Computed properties of AlY2Sc (P4/mmm)

AlY2Sc was built from MgY2Sc (P4/mmm) by replacing Mg by Al.

Method
Our DFT code relaxed the cell in r2SCAN, with our DFT code's soft PAW datasets, plane waves to 500 eV, Gaussian smearing of 0.1 eV. A copy was also relaxed with the hybrid HSE06 (our DFT code).

Computing times, on virtual CPUs of a shared AMD EPYC server
Method | k-points | One run
r2SCAN (our DFT code) | 10×10×4 | 27 s on 1 CPU
r2SCAN (our DFT code, second run) | 10×10×4 | 22 s on 1 CPU
MS-B86bl (VASP) | 10×10×4 | not given
HSE06 (our DFT code) | 8×8×3 | 30 s on 2 CPUs
One run is the wall time to compute the 4-atom cell from scratch, at fixed geometry with those k-points, plus any analysis of its bands, orbitals and charges, which differs between methods.

A machine-learned potential finds that this structure, once disturbed, distorts and gains at least 5 meV per atom. The plasma energy is the unscreened one, from the bands' slopes on the Fermi surface, which was sampled on a fine grid of its own, and not on the k-mesh. It is not the plasmon's energy, which is shifted by transitions between bands. Among metals that have been measured, Drude fits to optical data mostly come within 10% of such values for simple and noble metals. They are up to about 40% lower for transition metals and their compounds, and lower still for strongly correlated ones. The mean over directions is a root mean square. The product ρλ of resistivity and mean free path follows from the Fermi surface alone, which was sampled on a fine grid of its own, and not on the k-mesh. It assumes one mean free path λ for all electrons, and gives neither ρ nor λ by itself. The smaller it is, the less resistivity a thin film's or wire's surfaces add. As a guide to real films it is rough: among metals that have been measured, fits to resistivity against thickness match it for some, and are larger for most, at times tenfold. The mean over directions is a harmonic one. HSE06 tends to make a metal's bands too wide and its moments too large, so a GGA is often nearer to measurement.

Structure
Tetragonal, P4/mmm (No. 123), with a = 3.482 Å, c = 8.765 Å
Al 1d (1/2, 1/2, 1/2)
Sc 1c (1/2, 1/2, 0)
Y 2g (0, 0, 0.278)

Properties
Property | r2SCAN | HSE06
Formation energy (eV/atom) | −0.197 | −0.212
Volume per atom (Å³) | 26.57 | 26.69
Drude plasma energy (mean over directions), in eV | 3.01 | n/a
Resistivity times mean free path, ρλ (mean over directions), in 10⁻¹⁶ Ω m² | 16.7 | n/a

It has no band gap in r2SCAN, and the states at the Fermi level are mainly Y d and Sc d. It has none in HSE06 either.

Stability
At 0 K, PBEsol in our DFT code finds no imaginary vibration at the zone centre.